Crystal record: RbKTl2Cl4 (P2/m)

The starting structure is a calculated one from the Alexandria database (agm004781663).

Our DFT code relaxed the cell in HSE06, with our DFT code's soft PAW datasets, plane waves to 420 eV, Gaussian smearing of 0.02 eV. A copy was also relaxed with r2SCAN (our DFT code), r2SCAN+SOC (our DFT code) and the machine-learned potential PET-MAD-S 1.6.

Computing times, on virtual CPUs of a shared Intel Xeon server
Method | k-points | One run
HSE06 (our DFT code) | 3×5×3 | 65 s on 2 CPUs
r2SCAN (our DFT code) | 3×5×3 | 55 s on 1 CPU
r2SCAN+SOC (our DFT code) | 3×5×3 | 99 s on 1 CPU
mBEEF (VASP) | 3×5×3 | not given
r2SCAN0 (VASP) | 2×4×2 | not given
PET-MAD-S 1.6 | n/a | under 1 s on 1 CPU
One run is the wall time to compute the 8-atom cell from scratch, at fixed geometry with those k-points, plus any analysis of its bands, orbitals and charges, which differs between methods. Semilocal runs correct the energies, forces and stresses of r2SCAN0 (VASP) for a coarse k-mesh, and a single run's time leaves them out.

Monoclinic, P2/m (No. 10), with a = 7.980 Å, b = 4.605 Å, c = 7.983 Å, β = 109.4°
Cl 2m (0.743, 0, 0.245), 2n (0.255, 1/2, 0.249)
K 1e (1/2, 1/2, 0)
Rb 1a (0, 0, 0)
Tl 1f (0, 1/2, 1/2), 1g (1/2, 0, 1/2)

Rb has 6 Cl at 3.27 Å; K has 6 Cl at 3.22 Å; Tl has 6 Cl at 3.24 to 3.30 Å.

Property | Method and value
Band gap (eV) | HSE06 gives 4.58, r2SCAN gives 4.00, r2SCAN+SOC gives 3.78
Formation energy (eV/atom) | HSE06 gives −1.574, r2SCAN gives −1.698, PET-MAD-S 1.6 gives −1.718
Volume per atom (Å³) | HSE06 gives 34.58, r2SCAN gives 33.55, r2SCAN+SOC gives 33.44, PET-MAD-S 1.6 gives 33.55
Bulk modulus (GPa) | PET-MAD-S 1.6 gives 19
Harmonic-mean electron mass (m_e) | r2SCAN gives 0.499, r2SCAN+SOC gives 0.562
Shear modulus (GPa) | PET-MAD-S 1.6 gives 8
Debye temperature from elasticity (K) | PET-MAD-S 1.6 gives 142

In HSE06 the gap is nearly direct. LDA in the program VASP disagrees on the volume per atom, giving 30.15 Å³. Local-orbital LDA in the program CP2K disagrees on the volume per atom, giving 30.50 Å³.

At 0 K, HSE06 finds no imaginary vibration at the zone centre.